Relaxed structures: Mg2C

In Mg2C, a fraction x of the Mg atoms was replaced by Be. Every composition used one cell of 12 atoms with 8 of these sites, and the atoms and the lattice relaxed.

Mg2C (Fm-3m), relaxed in HSE06 (our DFT code):
{"group": "Fm-3m", "cell": {"a": 5.414}, "sites": [["C", "4a", 0, 0, 0], ["Mg", "8c", 0.25, 0.25, 0.25]]}

Mg2C (Fm-3m), relaxed in SG4 (VASP):
{"group": "Fm-3m", "cell": {"a": 5.418}, "sites": [["C", "4a", 0, 0, 0], ["Mg", "8c", 0.25, 0.25, 0.25]]}

Mg2C (Fm-3m), relaxed in WC (GPAW):
{"group": "Fm-3m", "cell": {"a": 5.425}, "sites": [["C", "4a", 0, 0, 0], ["Mg", "8c", 0.25, 0.25, 0.25]]}

Mg2C (Fm-3m), relaxed in r2SCAN+D3(BJ) (GPAW):
{"group": "Fm-3m", "cell": {"a": 5.393}, "sites": [["C", "4a", 0, 0, 0], ["Mg", "8c", 0.25, 0.25, 0.25]]}

Mg3BeC2 (Pn-3m), unstable to distortion according to a learned potential, relaxed in PBEsol (our DFT code):
{"group": "Pn-3m", "origin": 2, "cell": {"a": 5.203}, "sites": [["Be", "2a", 0.25, 0.25, 0.25], ["C", "4c", 0, 0, 0.5], ["Mg", "6d", 0.25, 0.25, 0.75]]}

Mg3BeC2 (Pn-3m), unstable to distortion according to a learned potential, relaxed in r2SCAN (our DFT code):
{"group": "Pn-3m", "origin": 2, "cell": {"a": 5.208}, "sites": [["Be", "2a", 0.25, 0.25, 0.25], ["C", "4c", 0, 0, 0.5], ["Mg", "6d", 0.25, 0.25, 0.75]]}

Mg3BeC2 (Pn-3m), unstable to distortion according to a learned potential, relaxed in SG4 (VASP):
{"group": "Pn-3m", "origin": 2, "cell": {"a": 5.2}, "sites": [["Be", "2a", 0.25, 0.25, 0.25], ["C", "4c", 0, 0, 0.5], ["Mg", "6d", 0.25, 0.25, 0.75]]}

Mg3BeC2 (Pn-3m), unstable to distortion according to a learned potential, relaxed in r2SCAN+D3(BJ) (GPAW):
{"group": "Pn-3m", "origin": 2, "cell": {"a": 5.183}, "sites": [["Be", "2a", 0.25, 0.25, 0.25], ["C", "4c", 0, 0, 0.5], ["Mg", "6d", 0.25, 0.25, 0.75]]}

MgBeC (F-43m), relaxed in HSE06 (our DFT code):
{"group": "F-43m", "cell": {"a": 4.906}, "sites": [["Be", "4d", 0.25, 0.25, 0.75], ["C", "4a", 0, 0, 0], ["Mg", "4c", 0.25, 0.25, 0.25]]}

MgBeC (F-43m), relaxed in PBEsol (our DFT code):
{"group": "F-43m", "cell": {"a": 4.913}, "sites": [["Be", "4d", 0.25, 0.25, 0.75], ["C", "4a", 0, 0, 0], ["Mg", "4c", 0.25, 0.25, 0.25]]}

MgBeC (F-43m), relaxed in r2SCAN (our DFT code):
{"group": "F-43m", "cell": {"a": 4.923}, "sites": [["Be", "4d", 0.25, 0.25, 0.75], ["C", "4a", 0, 0, 0], ["Mg", "4c", 0.25, 0.25, 0.25]]}

MgBeC (F-43m), relaxed in SG4 (VASP):
{"group": "F-43m", "cell": {"a": 4.91}, "sites": [["Be", "4d", 0.25, 0.25, 0.75], ["C", "4a", 0, 0, 0], ["Mg", "4c", 0.25, 0.25, 0.25]]}

MgBeC (F-43m), relaxed in WC (GPAW):
{"group": "F-43m", "cell": {"a": 4.922}, "sites": [["Be", "4d", 0.25, 0.25, 0.75], ["C", "4a", 0, 0, 0], ["Mg", "4c", 0.25, 0.25, 0.25]]}

MgBeC (F-43m), relaxed in r2SCAN+D3(BJ) (GPAW):
{"group": "F-43m", "cell": {"a": 4.903}, "sites": [["Be", "4d", 0.25, 0.25, 0.75], ["C", "4a", 0, 0, 0], ["Mg", "4c", 0.25, 0.25, 0.25]]}

MgBe7C4 (P-43m), relaxed in PBEsol (our DFT code):
{"group": "P-43m", "cell": {"a": 4.481}, "sites": [["Be", "1b", 0.5, 0.5, 0.5], ["Be", "3c", 0, 0.5, 0.5], ["Be", "3d", 0, 0, 0.5], ["C", "4e", 0.2614, 0.2614, 0.2614], ["Mg", "1a", 0, 0, 0]]}

MgBe7C4 (P-43m), relaxed in r2SCAN (our DFT code):
{"group": "P-43m", "cell": {"a": 4.492}, "sites": [["Be", "1b", 0.5, 0.5, 0.5], ["Be", "3c", 0, 0.5, 0.5], ["Be", "3d", 0, 0, 0.5], ["C", "4e", 0.261, 0.261, 0.261], ["Mg", "1a", 0, 0, 0]]}

MgBe7C4 (P-43m), relaxed in SG4 (VASP):
{"group": "P-43m", "cell": {"a": 4.479}, "sites": [["Be", "1b", 0.5, 0.5, 0.5], ["Be", "3c", 0, 0.5, 0.5], ["Be", "3d", 0, 0, 0.5], ["C", "4e", 0.2616, 0.2616, 0.2616], ["Mg", "1a", 0, 0, 0]]}

MgBe7C4 (P-43m), relaxed in r2SCAN+D3(BJ) (GPAW):
{"group": "P-43m", "cell": {"a": 4.485}, "sites": [["Be", "1b", 0.5, 0.5, 0.5], ["Be", "3c", 0, 0.5, 0.5], ["Be", "3d", 0, 0, 0.5], ["C", "4e", 0.2608, 0.2608, 0.2608], ["Mg", "1a", 0, 0, 0]]}

Be2C (Fm-3m), relaxed in HSE06 (our DFT code):
{"group": "Fm-3m", "cell": {"a": 4.306}, "sites": [["Be", "8c", 0.25, 0.25, 0.25], ["C", "4a", 0, 0, 0]]}

Be2C (Fm-3m), relaxed in SG4 (VASP):
{"group": "Fm-3m", "cell": {"a": 4.307}, "sites": [["Be", "8c", 0.25, 0.25, 0.25], ["C", "4a", 0, 0, 0]]}

Be2C (Fm-3m), relaxed in WC (GPAW):
{"group": "Fm-3m", "cell": {"a": 4.335}, "sites": [["Be", "8c", 0.25, 0.25, 0.25], ["C", "4a", 0, 0, 0]]}

Be2C (Fm-3m), relaxed in r2SCAN+D3(BJ) (GPAW):
{"group": "Fm-3m", "cell": {"a": 4.322}, "sites": [["Be", "8c", 0.25, 0.25, 0.25], ["C", "4a", 0, 0, 0]]}
